CuGaSn (Fmmm)

The starting structure is a calculated one from the Alexandria database (agm003061237).

Method
We optimised the atoms and lattice with plane-wave r2SCAN, keeping the symmetry. For comparison we relaxed it with the hybrid HSE06.

Computing times, on virtual CPUs of a shared AMD EPYC server
Method | k-points | One run
r2SCAN | 10×10×10 | 78 s on 1 CPU
r2SCAN (second run) | 10×10×10 | 48 s on 1 CPU
HSE06 | 8×8×8 | 47 s on 8 CPUs
One run is the wall time to compute the 6-atom cell from scratch, at fixed geometry with those k-points, plus any analysis of its bands, orbitals and charges, which differs between methods.

The plasma energy is the unscreened one, from the bands' slopes on the Fermi surface, which was sampled on a fine grid of its own, and not on the k-mesh. It is not the plasmon's energy, which is shifted by transitions between bands. Among metals that have been measured, Drude fits to optical data mostly come within 10% of such values for simple and noble metals. They are up to about 40% lower for transition metals and their compounds, and lower still for strongly correlated ones. The mean over directions is a root mean square. The product ρλ of resistivity and mean free path follows from the Fermi surface alone, which was sampled on a fine grid of its own, and not on the k-mesh. It assumes one mean free path λ for all electrons, and gives neither ρ nor λ by itself. The smaller it is, the less resistivity a thin film's or wire's surfaces add. As a guide to real films it is rough: among metals that have been measured, fits to resistivity against thickness match it for some, and are larger for most, at times tenfold. The mean over directions is a harmonic one. HSE06 tends to make a metal's bands too wide and its moments too large, so a GGA is often nearer to measurement.

Structure
data_CuGaSn
_symmetry_space_group_name_H-M 'Fmmm'
_symmetry_Int_Tables_number 69
_cell_length_a 5.262
_cell_length_b 8.997
_cell_length_c 9.085
_cell_angle_alpha 90
_cell_angle_beta 90
_cell_angle_gamma 90
loop_
_atom_site_label
_atom_site_fract_x
_atom_site_fract_y
_atom_site_fract_z
Cu1 0.25 0.25 0.25
Ga1 0 0.1604 0
Sn1 0 0 0.3403

Properties
Formation energy (eV/atom): r2SCAN gives 0.109, HSE06 gives 0.036
Volume per atom (Å³): r2SCAN gives 17.92, HSE06 gives 18.41
Drude plasma energy (mean over directions), in eV: r2SCAN gives 8.27
Resistivity times mean free path, ρλ (mean over directions), in 10⁻¹⁶ Ω m²: r2SCAN gives 8.61

It has no band gap in r2SCAN. It has none in HSE06 either.

Stability
At 0 K, PBEsol in a DFT program finds an imaginary vibration in a supercell of 48 atoms, which may only come from too few k-points. In r2SCAN it is unstable against its elements.